Monoclinic Ga4Al2AsSb5 from first principles

The starting structure is that of GaSb (F-43m), with 1/3 of the Ga replaced by Al and 1/6 of the Sb replaced by As in one ordered arrangement.

The geometry is from HSE06 (VASP, 450 eV cutoff) under symmetry constraints. Values from r2SCAN (VASP) and the machine-learned potential MACE-MPA-0 follow a separate relaxation.

Computing times, on virtual CPUs of a shared Intel Xeon server
Method | k-points | One run
HSE06 (VASP) | 3×3×2 | not given
r2SCAN (VASP) | 5×5×3 | not given
rSCAN (GPAW) | 5×5×3 | 9.8 min on 6 CPUs
TASK (GPAW) | 5×5×3 | 10 min on 2 CPUs
M06-2X (VASP) | 3×3×2 | not given
MACE-MPA-0 | n/a | under 1 s on 1 CPU
One run is the wall time to compute the 12-atom cell from scratch, at fixed geometry with those k-points, plus any analysis of its bands, orbitals and charges, which differs between methods. Semilocal runs correct the energies, forces and stresses of HSE06 (VASP) for a coarse k-mesh, and a single run's time leaves them out.

Spin-orbit coupling is left out of the properties listed below, though the crystal holds Sb. The HSE06 k-mesh is coarse, which can put its gap about 0.05 eV off.

{"space_group": "C2 (No. 5)", "abc_angstrom": [13.565, 6.067, 8.585], "angles": [90, 108.47, 90], "sites": [["Al", "4c", 0.1578, 0.1836, 0.5781], ["Ga", "4c", 0.1656, 0.1609, 0.0835], ["Ga", "4c", 0.0009, 0.6559, 0.2601], ["As", "2b", 0, 0.42, 0.5], ["Sb", "2a", 0, 0.4154, 0], ["Sb", "4c", 0.3344, 0.4151, 0.1715], ["Sb", "4c", 0.3334, 0.4168, 0.6621]]}

Band gap (eV): HSE06 gives 1.14, r2SCAN gives 0.80
Formation energy (eV/atom): HSE06 gives −0.295, r2SCAN gives −0.274, MACE-MPA-0 gives −0.195
Volume per atom (Å³): HSE06 gives 27.92, r2SCAN gives 27.94, MACE-MPA-0 gives 28.68
Bulk modulus (GPa): MACE-MPA-0 gives 51

In HSE06 the gap is direct; the valence edge is mainly Sb p; the conduction edge is mainly Ga s and Sb s. M06-2X typically makes a semiconductor's gap 2.3 eV too wide. The hybrid M06-2X in the program VASP disagrees on the band gap, giving 3.33 eV. Rev-vdW-DF2 in the program VASP disagrees on the band gap, giving 0.30 eV.

At 0 K, MACE-MPA-0 finds no imaginary vibration at the zone centre.